Relaxed structures: RuNi2AgAl4

One point defect at a time was put into RuNi2AgAl4: Ni vacancy; Ru-on-Ni antisite. The perfect cell has 32 atoms. Its lattice was held, and the atoms relaxed.

RuNi2AgAl4 (R-3m), relaxed in PBE (VASP):
{"group": "R-3m", "cell": {"a": 4.224, "c": 21.042}, "sites": [["Ag", "3a", 0, 0, 0], ["Al", "6c", 0, 0, 0.1292], ["Al", "6c", 0, 0, 0.3797], ["Ni", "6c", 0, 0, 0.248], ["Ru", "3b", 0, 0, 0.5]]}

A neutral Ni vacancy in RuNi2AgAl4 (R-3m), 32-atom cell, relaxed in PBE (VASP):
{"group": "R3m", "cell": {"a": 8.448, "c": 21.042}, "sites": [["Ag", "3a", 0, 0, 0.003], ["Ag", "9b", 0.0029, 0.5015, 0.9996], ["Al", "3a", 0, 0, 0.1368], ["Al", "3a", 0, 0, 0.3819], ["Al", "3a", 0, 0, 0.6209], ["Al", "3a", 0, 0, 0.8725], ["Al", "9b", 0.0005, 0.5002, 0.6191], ["Al", "9b", 0.0028, 0.5014, 0.1288], ["Al", "9b", 0.003, 0.5015, 0.8706], ["Al", "9b", 0.1668, 0.3336, 0.7122], ["Ni", "3a", 0, 0, 0.7491], ["Ni", "9b", 0.0006, 0.5003, 0.2478], ["Ni", "9b", 0.0008, 0.5004, 0.7521], ["Ru", "3a", 0, 0, 0.5013], ["Ru", "9b", 0.0056, 0.5028, 0.4987]]}

A neutral Ru-on-Ni antisite in RuNi2AgAl4 (R-3m), 32-atom cell, relaxed in PBE (VASP):
{"group": "R3m", "cell": {"a": 8.448, "c": 21.042}, "sites": [["Ag", "3a", 0, 0, 0.002], ["Ag", "9b", 0.1669, 0.3338, 0.3325], ["Al", "3a", 0, 0, 0.1306], ["Al", "3a", 0, 0, 0.3795], ["Al", "3a", 0, 0, 0.6197], ["Al", "3a", 0, 0, 0.8707], ["Al", "9b", 0.0006, 0.5003, 0.3796], ["Al", "9b", 0.0007, 0.5004, 0.8711], ["Al", "9b", 0.0041, 0.502, 0.6202], ["Al", "9b", 0.1669, 0.3338, 0.4618], ["Ni", "3a", 0, 0, 0.751], ["Ni", "9b", 0.0003, 0.5001, 0.2472], ["Ni", "9b", 0.0024, 0.5012, 0.7529], ["Ru", "3a", 0, 0, 0.253], ["Ru", "3a", 0, 0, 0.4992], ["Ru", "9b", 0.0019, 0.5009, 0.4995]]}
